Relaxed structures: PbSe

In a sheet of PbSe, a fraction x of the Se atoms was replaced by S. Every composition used one cell of 16 atoms with 8 of these sites, and the atoms and the in-plane lattice relaxed.

A sheet of Pb8Se5S3, relaxed in PBE (GPAW):
16
Lattice="-2.0074 10.4461 0 -10.0503 -3.4846 0 0 0 14.5488" pbc="T T F"
Pb -8.047 -0.02 6.535
Pb -4.012 -0.006 6.537
Pb -10.063 3.488 6.511
Pb -6.017 3.497 6.535
Pb -2.033 3.485 6.513
Pb -12.036 6.95 6.506
Pb -8.052 6.982 6.513
Pb -3.998 6.951 6.506
S -8.045 -2.335 7.923
S -4.011 4.652 7.923
S -2.004 8.123 7.908
Se -10.077 1.162 8.092
Se -6.028 1.159 8.108
Se -1.987 1.158 8.094
Se -8.055 4.663 8.092
Se -6.014 8.105 8.094

A sheet of Pb2SeS, relaxed in PBE (GPAW):
16
Lattice="-1.9965 10.4046 0 -10.0089 -3.4733 0 0 0 14.539" pbc="T T F"
Pb -7.991 -0.012 6.522
Pb -4.017 0.006 6.521
Pb -10.019 3.472 6.521
Pb -5.988 3.457 6.522
Pb -2.014 3.476 6.521
Pb -11.991 6.923 6.522
Pb -8.016 6.941 6.521
Pb -3.985 6.927 6.522
S -8.005 -2.318 7.932
S -6.001 1.152 7.932
S -3.998 4.621 7.932
S -1.995 8.091 7.932
Se -10.01 1.153 8.103
Se -2.004 1.157 8.103
Se -8.007 4.623 8.103
Se -6.003 8.092 8.103

A sheet of Pb4SeS3, relaxed in PBE (GPAW):
16
Lattice="-1.9839 10.3164 0 -9.9262 -3.4401 0 0 0 14.5193" pbc="T T F"
Pb -7.946 0.002 6.513
Pb -3.984 -0.01 6.525
Pb -9.939 3.428 6.525
Pb -5.937 3.428 6.538
Pb -1.983 3.455 6.525
Pb -11.892 6.866 6.538
Pb -7.938 6.893 6.525
Pb -3.975 6.881 6.513
S -9.927 1.146 7.947
S -5.956 8.024 7.947
S -7.93 -2.278 7.951
S -5.963 1.129 7.951
S -3.959 4.6 7.951
S -1.992 8.007 7.951
Se -1.987 1.147 8.128
Se -7.942 4.585 8.128
